Relaxed structures: YFeGe

Films of YFeGe with (100) faces were cut to different thicknesses. Each has the bulk's composition, and bare surfaces. Indices refer to the conventional cell of the ordered crystal (I4/mmm). The in-plane lattice was held at the bulk's, and all atoms relaxed.

The (100) surface of YFeGe (I4/mmm), 4.0 Å film, spin-polarized, relaxed in PBEsol:
12
Lattice="13.2941 0 0 0 4.0098 0 0 0 15.0049" pbc="T T F"
Ge 1.783 2.005 6.393
Y 4.697 2.005 6.434
Y 8.597 2.005 6.434
Ge 11.511 2.005 6.393
Fe 0 0 6.652
Fe 6.647 0 7.189
Fe 0 2.005 7.816
Fe 6.647 2.005 8.353
Y 1.95 0 8.571
Ge 4.864 0 8.612
Ge 8.43 0 8.612
Y 11.344 0 8.571

The (100) surface of YFeGe (I4/mmm), 6.0 Å film, spin-polarized, relaxed in PBEsol:
18
Lattice="13.2941 0 0 0 4.0098 0 0 0 17.0098" pbc="T T F"
Ge 1.323 2.005 6.429
Y 4.754 2.005 6.388
Y 8.54 2.005 6.388
Ge 11.971 2.005 6.429
Fe 0 0 7.002
Fe 6.647 0 6.955
Y 2.162 0 8.505
Ge 4.926 0 8.505
Ge 8.368 0 8.505
Y 11.132 0 8.505
Fe 0 2.005 8.505
Fe 6.647 2.005 8.505
Fe 0 0 10.008
Fe 6.647 0 10.054
Ge 1.323 2.005 10.58
Y 4.754 2.005 10.621
Y 8.54 2.005 10.621
Ge 11.971 2.005 10.58

The (100) surface of YFeGe (I4/mmm), 8.0 Å film, spin-polarized, relaxed in PBEsol:
24
Lattice="13.2941 0 0 0 4.0098 0 0 0 19.0147" pbc="T T F"
Ge 1.285 2.005 6.366
Ge 12.009 2.005 6.366
Y 4.91 2.005 6.566
Y 8.384 2.005 6.566
Fe 0 0 6.948
Fe 6.647 0 7.103
Y 2.251 0 8.277
Y 11.043 0 8.277
Fe 0 2.005 8.505
Ge 5.035 0 8.761
Ge 8.259 0 8.761
Fe 6.647 2.005 8.904
Fe 0 0 10.111
Ge 1.612 2.005 10.254
Ge 11.682 2.005 10.254
Fe 6.647 0 10.51
Y 4.396 2.005 10.738
Y 8.898 2.005 10.738
Fe 0 2.005 11.911
Fe 6.647 2.005 12.067
Y 1.737 0 12.449
Y 11.557 0 12.449
Ge 5.362 0 12.648
Ge 7.932 0 12.648
